Relaxed structures: PdNiGeSi

Films of PdNiGeSi with (010) faces were cut to different thicknesses. Each has the bulk's composition, and bare surfaces. Indices refer to the conventional cell of the ordered crystal (Pmn21). The in-plane lattice was held at the bulk's, and all atoms relaxed.

PdNiGeSi (Pmn21), relaxed in LDA (GPAW):
{"group": "Pmn2_1", "cell": {"a": 3.361, "b": 5.517, "c": 5.853}, "sites": [["Ge", "2a", 0, 0.9415, 0.4237], ["Ni", "2a", 0, 0.7425, 0.8079], ["Pd", "2a", 0, 0.2735, 0.6853], ["Si", "2a", 0, 0.4231, 0.0831]]}

The (010) surface of PdNiGeSi (Pmn21), 5.5 Å film, relaxed in LDA (GPAW):
8
Lattice="5.8529 0 0 0 3.3612 0 0 0 17.8749" pbc="T T F"
Ge 0.302 1.681 6.67
Pd 1.942 0 7.529
Ni 4.109 1.681 7.764
Si 5.353 0 8.584
Si 2.426 1.681 9.291
Ni 1.183 0 10.111
Pd 4.868 1.681 10.346
Ge 3.228 0 11.205

The (010) surface of PdNiGeSi (Pmn21), 11.1 Å film, relaxed in LDA (GPAW):
16
Lattice="5.8529 0 0 0 3.3612 0 0 0 23.4013" pbc="T T F"
Ge 0.308 1.681 6.585
Pd 1.901 0 7.615
Ni 4.104 1.681 7.733
Si 5.393 0 8.489
Si 2.416 1.681 9.301
Pd 4.815 1.681 10.239
Ni 1.122 0 10.291
Ge 3.353 0 11.293
Ge 0.427 1.681 12.109
Ni 4.048 1.681 13.11
Pd 1.889 0 13.163
Si 5.343 0 14.1
Si 2.466 1.681 14.912
Ni 1.177 0 15.669
Pd 4.827 1.681 15.786
Ge 3.234 0 16.816

The (010) surface of PdNiGeSi (Pmn21), 16.6 Å film, relaxed in LDA (GPAW):
24
Lattice="5.8529 0 0 0 3.3612 0 0 0 28.9278" pbc="T T F"
Ge 0.27 1.681 6.597
Pd 1.87 0 7.614
Ni 4.088 1.681 7.753
Si 5.367 0 8.503
Si 2.411 1.681 9.293
Ni 1.124 0 10.282
Pd 4.795 1.681 10.272
Ge 3.34 0 11.329
Ge 0.49 1.681 12.057
Ni 4.076 1.681 13.108
Pd 1.889 0 13.24
Si 5.398 0 14.024
Si 2.472 1.681 14.903
Pd 4.815 1.681 15.688
Ni 1.15 0 15.82
Ge 3.416 0 16.87
Ge 0.413 1.681 17.598
Ni 4.051 1.681 18.646
Pd 1.868 0 18.656
Si 5.338 0 19.634
Si 2.44 1.681 20.425
Ni 1.162 0 21.175
Pd 4.796 1.681 21.314
Ge 3.197 0 22.331
